Relaxed structures: HfRhPtZn

In HfRhPtZn, one Pt atom in 8 was replaced by Ni, Ga or Au. All runs used one cell of 32 atoms, in which the atoms and the lattice relaxed.

HfRhPtZn (I-4m2), relaxed in r2SCAN+rVV10:
{"group": "I-4m2", "cell": {"a": 4.126, "c": 7.224}, "sites": [["Hf", "2a", 0, 0, 0], ["Pt", "2c", 0, 0.5, 0.25], ["Rh", "2d", 0, 0.5, 0.75], ["Zn", "2b", 0, 0, 0.5]]}

HfRhPtZn (I-4m2), relaxed in HSE06:
{"group": "I-4m2", "cell": {"a": 4.16, "c": 7.207}, "sites": [["Hf", "2a", 0, 0, 0], ["Pt", "2c", 0, 0.5, 0.25], ["Rh", "2d", 0, 0.5, 0.75], ["Zn", "2b", 0, 0, 0.5]]}

HfRhPtZn (I-4m2), relaxed in HISS:
{"group": "I-4m2", "cell": {"a": 4.155, "c": 7.16}, "sites": [["Hf", "2a", 0, 0, 0], ["Pt", "2c", 0, 0.5, 0.25], ["Rh", "2d", 0, 0.5, 0.75], ["Zn", "2b", 0, 0, 0.5]]}

Ni substituting for Pt in HfRhPtZn (I-4m2), 1 in 8, relaxed in r2SCAN:
{"group": "I-4m2", "cell": {"a": 8.267, "c": 14.43}, "sites": [["Hf", "8i", 0, 0.2468, 0.8764], ["Hf", "8i", 0, 0.251, 0.3748], ["Ni", "2a", 0, 0, 0], ["Pt", "2b", 0, 0, 0.5], ["Pt", "4f", 0, 0.5, 0.5002], ["Pt", "8h", 0.2498, 0.2502, 0.25], ["Rh", "2c", 0, 0.5, 0.25], ["Rh", "2d", 0, 0.5, 0.75], ["Rh", "4e", 0, 0, 0.2496], ["Rh", "8g", 0.248, 0.248, 0], ["Zn", "8i", 0, 0.2459, 0.1221], ["Zn", "8i", 0, 0.2507, 0.6254]]}

Ni substituting for Pt in HfRhPtZn (I-4m2), 1 in 8, relaxed in PBEsol:
{"group": "I-4m2", "cell": {"a": 8.194, "c": 14.459}, "sites": [["Hf", "8i", 0, 0.2467, 0.8765], ["Hf", "8i", 0, 0.2509, 0.3748], ["Ni", "2a", 0, 0, 0], ["Pt", "2b", 0, 0, 0.5], ["Pt", "4f", 0, 0.5, 0.5002], ["Pt", "8h", 0.2499, 0.2501, 0.25], ["Rh", "2c", 0, 0.5, 0.25], ["Rh", "2d", 0, 0.5, 0.75], ["Rh", "4e", 0, 0, 0.2497], ["Rh", "8g", 0.2481, 0.2481, 0], ["Zn", "8i", 0, 0.2463, 0.1223], ["Zn", "8i", 0, 0.2508, 0.6254]]}

Ni substituting for Pt in HfRhPtZn (I-4m2), 1 in 8, relaxed in r2SCAN+rVV10:
{"group": "I-4m2", "cell": {"a": 8.232, "c": 14.393}, "sites": [["Hf", "8i", 0, 0.2466, 0.8764], ["Hf", "8i", 0, 0.251, 0.3748], ["Ni", "2a", 0, 0, 0], ["Pt", "2b", 0, 0, 0.5], ["Pt", "4f", 0, 0.5, 0.5003], ["Pt", "8h", 0.2498, 0.2502, 0.25], ["Rh", "2c", 0, 0.5, 0.25], ["Rh", "2d", 0, 0.5, 0.75], ["Rh", "4e", 0, 0, 0.2497], ["Rh", "8g", 0.248, 0.248, 0], ["Zn", "8i", 0, 0.2461, 0.1221], ["Zn", "8i", 0, 0.2508, 0.6254]]}

Ni substituting for Pt in HfRhPtZn (I-4m2), 1 in 8, relaxed in HSE06:
{"group": "I-4m2", "cell": {"a": 8.305, "c": 14.354}, "sites": [["Hf", "8i", 0, 0.2469, 0.8764], ["Hf", "8i", 0, 0.2509, 0.3748], ["Ni", "2a", 0, 0, 0], ["Pt", "2b", 0, 0, 0.5], ["Pt", "4f", 0, 0.5, 0.5001], ["Pt", "8h", 0.2499, 0.2501, 0.25], ["Rh", "2c", 0, 0.5, 0.25], ["Rh", "2d", 0, 0.5, 0.75], ["Rh", "4e", 0, 0, 0.2494], ["Rh", "8g", 0.2482, 0.2482, 0], ["Zn", "8i", 0, 0.2468, 0.1226], ["Zn", "8i", 0, 0.2506, 0.6253]]}

Ni substituting for Pt in HfRhPtZn (I-4m2), 1 in 8, relaxed in HISS:
{"group": "I-4m2", "cell": {"a": 8.303, "c": 14.233}, "sites": [["Hf", "8i", 0, 0.2466, 0.8766], ["Hf", "8i", 0, 0.2509, 0.3749], ["Ni", "2a", 0, 0, 0], ["Pt", "2b", 0, 0, 0.5], ["Pt", "4f", 0, 0.5, 0.5002], ["Pt", "8h", 0.2499, 0.2501, 0.25], ["Rh", "2c", 0, 0.5, 0.25], ["Rh", "2d", 0, 0.5, 0.75], ["Rh", "4e", 0, 0, 0.2496], ["Rh", "8g", 0.2483, 0.2483, 0], ["Zn", "8i", 0, 0.2471, 0.1228], ["Zn", "8i", 0, 0.2507, 0.6253]]}

Ga substituting for Pt in HfRhPtZn (I-4m2), 1 in 8, relaxed in r2SCAN:
{"group": "I-4m2", "cell": {"a": 8.2, "c": 14.814}, "sites": [["Ga", "2a", 0, 0, 0], ["Hf", "8i", 0, 0.2512, 0.3757], ["Hf", "8i", 0, 0.2542, 0.8719], ["Pt", "2b", 0, 0, 0.5], ["Pt", "4f", 0, 0.5, 0.0002], ["Pt", "8h", 0.2491, 0.2509, 0.25], ["Rh", "2c", 0, 0.5, 0.25], ["Rh", "2d", 0, 0.5, 0.75], ["Rh", "4e", 0, 0, 0.2507], ["Rh", "8g", 0.2436, 0.2436, 0], ["Zn", "8i", 0, 0.2482, 0.6244], ["Zn", "8i", 0, 0.2486, 0.1273]]}

Ga substituting for Pt in HfRhPtZn (I-4m2), 1 in 8, relaxed in PBEsol:
{"group": "I-4m2", "cell": {"a": 8.121, "c": 14.856}, "sites": [["Ga", "2a", 0, 0, 0], ["Hf", "8i", 0, 0.2512, 0.3756], ["Hf", "8i", 0, 0.2541, 0.872], ["Pt", "2b", 0, 0, 0.5], ["Pt", "4f", 0, 0.5, 0.0001], ["Pt", "8h", 0.2492, 0.2508, 0.25], ["Rh", "2c", 0, 0.5, 0.25], ["Rh", "2d", 0, 0.5, 0.75], ["Rh", "4e", 0, 0, 0.2507], ["Rh", "8g", 0.2438, 0.2438, 0], ["Zn", "8i", 0, 0.2482, 0.6245], ["Zn", "8i", 0, 0.2488, 0.1274]]}

Ga substituting for Pt in HfRhPtZn (I-4m2), 1 in 8, relaxed in r2SCAN+rVV10:
{"group": "I-4m2", "cell": {"a": 8.161, "c": 14.787}, "sites": [["Ga", "2a", 0, 0, 0], ["Hf", "8i", 0, 0.2512, 0.3757], ["Hf", "8i", 0, 0.2541, 0.872], ["Pt", "2b", 0, 0, 0.5], ["Pt", "4f", 0, 0.5, 0.0001], ["Pt", "8h", 0.2491, 0.2509, 0.25], ["Rh", "2c", 0, 0.5, 0.25], ["Rh", "2d", 0, 0.5, 0.75], ["Rh", "4e", 0, 0, 0.2507], ["Rh", "8g", 0.2438, 0.2438, 0], ["Zn", "8i", 0, 0.2482, 0.6244], ["Zn", "8i", 0, 0.2486, 0.1272]]}

Ga substituting for Pt in HfRhPtZn (I-4m2), 1 in 8, relaxed in HSE06:
{"group": "I-4m2", "cell": {"a": 8.227, "c": 14.775}, "sites": [["Ga", "2a", 0, 0, 0], ["Hf", "8i", 0, 0.2514, 0.3756], ["Hf", "8i", 0, 0.2549, 0.8716], ["Pt", "2b", 0, 0, 0.5], ["Pt", "4f", 0, 0.5, 0.0002], ["Pt", "8h", 0.2492, 0.2508, 0.25], ["Rh", "2c", 0, 0.5, 0.25], ["Rh", "2d", 0, 0.5, 0.75], ["Rh", "4e", 0, 0, 0.2506], ["Rh", "8g", 0.2438, 0.2438, 0], ["Zn", "8i", 0, 0.248, 0.6244], ["Zn", "8i", 0, 0.2488, 0.1277]]}

Ga substituting for Pt in HfRhPtZn (I-4m2), 1 in 8, relaxed in HISS:
{"group": "I-4m2", "cell": {"a": 8.23, "c": 14.636}, "sites": [["Ga", "2a", 0, 0, 0], ["Hf", "8i", 0, 0.2513, 0.3756], ["Hf", "8i", 0, 0.2551, 0.8718], ["Pt", "2b", 0, 0, 0.5], ["Pt", "4f", 0, 0.5, 0.0004], ["Pt", "8h", 0.2492, 0.2508, 0.25], ["Rh", "2c", 0, 0.5, 0.25], ["Rh", "2d", 0, 0.5, 0.75], ["Rh", "4e", 0, 0, 0.2505], ["Rh", "8g", 0.2442, 0.2442, 0], ["Zn", "8i", 0, 0.2481, 0.6246], ["Zn", "8i", 0, 0.2485, 0.1276]]}

Au substituting for Pt in HfRhPtZn (I-4m2), 1 in 8, relaxed in r2SCAN:
{"group": "I-4m2", "cell": {"a": 8.258, "c": 14.644}, "sites": [["Au", "2a", 0, 0, 0], ["Hf", "8i", 0, 0.2504, 0.3755], ["Hf", "8i", 0, 0.2535, 0.8727], ["Pt", "2b", 0, 0, 0.5], ["Pt", "4f", 0, 0.5, 0], ["Pt", "8h", 0.2497, 0.2503, 0.25], ["Rh", "2c", 0, 0.5, 0.25], ["Rh", "2d", 0, 0.5, 0.75], ["Rh", "4e", 0, 0, 0.25], ["Rh", "8g", 0.249, 0.249, 0], ["Zn", "8i", 0, 0.2487, 0.6246], ["Zn", "8i", 0, 0.251, 0.1271]]}

Au substituting for Pt in HfRhPtZn (I-4m2), 1 in 8, relaxed in PBEsol:
{"group": "I-4m2", "cell": {"a": 8.184, "c": 14.669}, "sites": [["Au", "2a", 0, 0, 0], ["Hf", "8i", 0, 0.2504, 0.3754], ["Hf", "8i", 0, 0.2533, 0.8728], ["Pt", "2b", 0, 0, 0.5], ["Pt", "4f", 0, 0.5, 0], ["Pt", "8h", 0.2497, 0.2503, 0.25], ["Rh", "2c", 0, 0.5, 0.25], ["Rh", "2d", 0, 0.5, 0.75], ["Rh", "4e", 0, 0, 0.25], ["Rh", "8g", 0.249, 0.249, 0], ["Zn", "8i", 0, 0.2487, 0.6246], ["Zn", "8i", 0, 0.251, 0.1269]]}

Au substituting for Pt in HfRhPtZn (I-4m2), 1 in 8, relaxed in r2SCAN+rVV10:
{"group": "I-4m2", "cell": {"a": 8.223, "c": 14.605}, "sites": [["Au", "2a", 0, 0, 0], ["Hf", "8i", 0, 0.2504, 0.3754], ["Hf", "8i", 0, 0.2533, 0.8728], ["Pt", "2b", 0, 0, 0.5], ["Pt", "4f", 0, 0.5, 0], ["Pt", "8h", 0.2497, 0.2503, 0.25], ["Rh", "2c", 0, 0.5, 0.25], ["Rh", "2d", 0, 0.5, 0.75], ["Rh", "4e", 0, 0, 0.25], ["Rh", "8g", 0.249, 0.249, 0], ["Zn", "8i", 0, 0.2487, 0.6246], ["Zn", "8i", 0, 0.251, 0.127]]}

Au substituting for Pt in HfRhPtZn (I-4m2), 1 in 8, relaxed in HSE06:
{"group": "I-4m2", "cell": {"a": 8.293, "c": 14.571}, "sites": [["Au", "2a", 0, 0, 0], ["Hf", "8i", 0, 0.2505, 0.3755], ["Hf", "8i", 0, 0.2537, 0.8725], ["Pt", "2b", 0, 0, 0.5], ["Pt", "4f", 0, 0.5, 0.5], ["Pt", "8h", 0.2497, 0.2503, 0.25], ["Rh", "2c", 0, 0.5, 0.25], ["Rh", "2d", 0, 0.5, 0.75], ["Rh", "4e", 0, 0, 0.25], ["Rh", "8g", 0.249, 0.249, 0], ["Zn", "8i", 0, 0.2486, 0.6245], ["Zn", "8i", 0, 0.251, 0.1271]]}

Au substituting for Pt in HfRhPtZn (I-4m2), 1 in 8, relaxed in HISS:
{"group": "I-4m2", "cell": {"a": 8.289, "c": 14.46}, "sites": [["Au", "2a", 0, 0, 0], ["Hf", "8i", 0, 0.2504, 0.3755], ["Hf", "8i", 0, 0.2538, 0.8727], ["Pt", "2b", 0, 0, 0.5], ["Pt", "4f", 0, 0.5, 0.0001], ["Pt", "8h", 0.2497, 0.2503, 0.25], ["Rh", "2c", 0, 0.5, 0.25], ["Rh", "2d", 0, 0.5, 0.75], ["Rh", "4e", 0, 0, 0.25], ["Rh", "8g", 0.2491, 0.2491, 0], ["Zn", "8i", 0, 0.2487, 0.6246], ["Zn", "8i", 0, 0.2511, 0.1272]]}
